Relaxed structures: Ta8Ru

In Ta8Ru, a fraction x of the Ta atoms was replaced by Nb. Every composition used one cell of 9 atoms with 8 of these sites, and the atoms and the lattice relaxed.

Ta5Nb3Ru (Imm2), relaxed in PBEsol (VASP):
{"group": "Imm2", "cell": {"a": 3.25, "b": 9.723, "c": 9.708}, "sites": [["Nb", "2a", 0, 0, 0.6683], ["Nb", "4d", 0, 0.337, 0.6632], ["Ru", "2a", 0, 0, 0.9991], ["Ta", "2a", 0, 0, 0.3311], ["Ta", "4d", 0, 0.3322, 0.0014], ["Ta", "4d", 0, 0.3373, 0.3361]]}

Ta4Nb4Ru (I4/mmm), relaxed in PBEsol (VASP):
{"group": "I4/mmm", "cell": {"a": 9.708, "c": 3.255}, "sites": [["Nb", "8h", 0.1636, 0.1636, 0.5], ["Ru", "2a", 0, 0, 0], ["Ta", "8i", 0, 0.3312, 0]]}

TaNb7Ru (Imm2), relaxed in PBEsol (VASP):
{"group": "Imm2", "cell": {"a": 3.24, "b": 9.689, "c": 9.711}, "sites": [["Nb", "2a", 0, 0, 0.6695], ["Nb", "4d", 0, 0.3303, 0.0004], ["Nb", "4d", 0, 0.3364, 0.3369], ["Nb", "4d", 0, 0.3367, 0.6621], ["Ru", "2a", 0, 0, 0.0002], ["Ta", "2a", 0, 0, 0.3314]]}
